Relaxed structures: NbSeSBr2

In NbSeSBr2, one S atom in 6 was replaced by P, As or Sb. All runs used one cell of 30 atoms, in which the atoms and the lattice relaxed.

NbSeSBr2 (C2/m), relaxed in PBE+D3(BJ) (VASP):
{"group": "C2/m", "cell": {"a": 6.59, "b": 11.529, "c": 6.804, "beta": 110.4}, "sites": [["Br", "8j", 0.2307, 0.2054, 0.7612], ["Nb", "4g", 0, 0.1261, 0], ["S", "4i", 0.1216, 0, 0.3173], ["Se", "4i", 0.1482, 0.5, 0.8451]]}

P substituting for S in NbSeSBr2 (C2/m), 1 in 6, spin-polarized, relaxed in PBE+D3(BJ) (VASP):
30
Lattice="0.7647 -5.8137 6.3433 0.7647 5.8137 6.3433 -9.0998 0 6.1803" pbc="T T T"
S -0.023 0 2.037
S -2.488 0 4.254
Br -0.398 -2.415 4.8
Br -0.398 2.415 4.8
Se -4.418 0 5.239
Nb -2.493 -1.456 6.275
Nb -2.493 1.456 6.275
Nb 0.745 -4.359 6.359
Nb 0.745 4.359 6.359
Se -7.193 0 7.235
Se -0.548 0 7.275
Br -4.637 -2.348 7.747
Br -4.637 2.348 7.747
Br -1.368 -3.418 7.825
Br -1.368 3.418 7.825
S -2.467 0 8.298
P -4.973 0 10.595
Br -6.213 -3.472 11.057
Br -2.929 -2.408 11.087
Br -2.929 2.408 11.087
Br -6.213 3.472 11.057
Se -6.956 0 11.605
Se -0.427 0 11.685
Nb -5.057 -1.547 12.571
Nb -5.057 1.547 12.571
Se -3.161 0 13.606
Br -7.177 -2.435 14.08
Br -7.177 2.435 14.08
S -5.135 0 14.532
S -7.61 0 16.857

As substituting for S in NbSeSBr2 (C2/m), 1 in 6, spin-polarized, relaxed in PBE+D3(BJ) (VASP):
30
Lattice="0.7456 -5.8232 6.3665 0.7456 5.8232 6.3665 -9.1138 0 6.2315" pbc="T T T"
S -0.021 0 2.049
S -2.498 0 4.284
Br -0.418 -2.427 4.828
Br -0.418 2.427 4.828
Se -4.427 0 5.271
Nb -2.501 -1.457 6.304
Nb -2.501 1.457 6.304
Nb 0.725 -4.369 6.392
Nb 0.725 4.369 6.392
Se -7.207 0 7.292
Se -0.553 0 7.306
Br -4.643 -2.359 7.779
Br -4.643 2.359 7.779
Br -1.381 -3.42 7.86
Br -1.381 3.42 7.86
S -2.479 0 8.325
As -5.038 0 10.514
Br -6.253 -3.486 11.136
Br -2.973 -2.417 11.142
Br -2.973 2.417 11.142
Br -6.253 3.486 11.136
Se -0.468 0 11.746
Se -7.03 0 11.753
Nb -5.1 -1.553 12.639
Nb -5.1 1.553 12.639
Se -3.2 0 13.63
Br -7.2 -2.452 14.17
Br -7.2 2.452 14.17
S -5.15 0 14.606
S -7.668 0 16.964

Sb substituting for S in NbSeSBr2 (C2/m), 1 in 6, spin-polarized, relaxed in PBE+D3(BJ) (VASP):
30
Lattice="0.7075 -5.842 6.4266 0.7075 5.842 6.4266 -9.15 0 6.3479" pbc="T T T"
S -0.012 0 2.064
S -2.52 0 4.361
Br -0.458 -2.445 4.897
Br -0.458 2.445 4.897
Se -4.448 0 5.355
Nb -2.518 -1.458 6.381
Nb -2.518 1.458 6.381
Nb 0.684 -4.387 6.465
Nb 0.684 4.387 6.465
Se -7.244 0 7.4
Se -0.564 0 7.383
Br -1.407 -3.426 7.942
Br -4.652 -2.383 7.859
Br -4.652 2.383 7.859
Br -1.407 3.426 7.942
S -2.505 0 8.399
Sb -5.194 0 10.439
Br -6.338 -3.516 11.314
Br -3.058 -2.435 11.282
Br -3.058 2.435 11.282
Br -6.338 3.516 11.314
Se -0.554 0 11.892
Se -7.164 0 12.03
Nb -5.192 -1.569 12.805
Nb -5.192 1.569 12.805
Se -3.285 0 13.728
Br -7.256 -2.485 14.37
Br -7.256 2.485 14.37
S -5.198 0 14.774
S -7.796 0 17.211
